Relaxed structures: PdNi

In PdNi, the spins of the Ni atoms were started parallel, alternating in sign from one plane of Ni to the next, or absent. The atoms, the lattice and the sizes of the moments relaxed in each state.

PdNi (Cmcm), spins ferromagnetic, relaxed in PBEsol (VASP):
{"group": "Cmcm", "cell": {"a": 2.627, "b": 9.652, "c": 3.997}, "sites": [["Ni", "4c", 0, 0.0654, 0.75], ["Pd", "4c", 0, 0.3292, 0.75]]}

PdNi (Cmcm), spins alternating (001) planes, relaxed in r2SCAN (VASP):
{"group": "Cmcm", "cell": {"a": 2.661, "b": 9.781, "c": 4.05}, "sites": [["Ni", "4c", 0, 0.4297, 0.25], ["Pd", "4c", 0, 0.1697, 0.25]]}

PdNi (Cmcm), spins alternating (001) planes, relaxed in PBEsol (VASP):
{"group": "Cmcm", "cell": {"a": 2.616, "b": 9.625, "c": 4.01}, "sites": [["Ni", "4c", 0, 0.434, 0.25], ["Pd", "4c", 0, 0.1704, 0.25]]}

PdNi (Cmcm), spins alternating (100) planes, relaxed in r2SCAN (VASP):
{"group": "Cmcm", "cell": {"a": 2.658, "b": 9.762, "c": 4.015}, "sites": [["Ni", "4c", 0, 0.0641, 0.75], ["Pd", "4c", 0, 0.3291, 0.75]]}

PdNi (Cmcm), spins alternating (100) planes, relaxed in PBEsol (VASP):
{"group": "Cmcm", "cell": {"a": 2.625, "b": 9.684, "c": 3.987}, "sites": [["Ni", "4c", 0, 0.065, 0.75], ["Pd", "4c", 0, 0.3293, 0.75]]}

PdNi (Cmcm), no spin, relaxed in r2SCAN (VASP):
{"group": "Cmcm", "cell": {"a": 2.635, "b": 9.732, "c": 4.013}, "sites": [["Ni", "4c", 0, 0.0653, 0.75], ["Pd", "4c", 0, 0.3294, 0.75]]}

PdNi (Cmcm), no spin, relaxed in PBEsol (VASP):
{"group": "Cmcm", "cell": {"a": 2.613, "b": 9.649, "c": 3.999}, "sites": [["Ni", "4c", 0, 0.0655, 0.75], ["Pd", "4c", 0, 0.3291, 0.75]]}
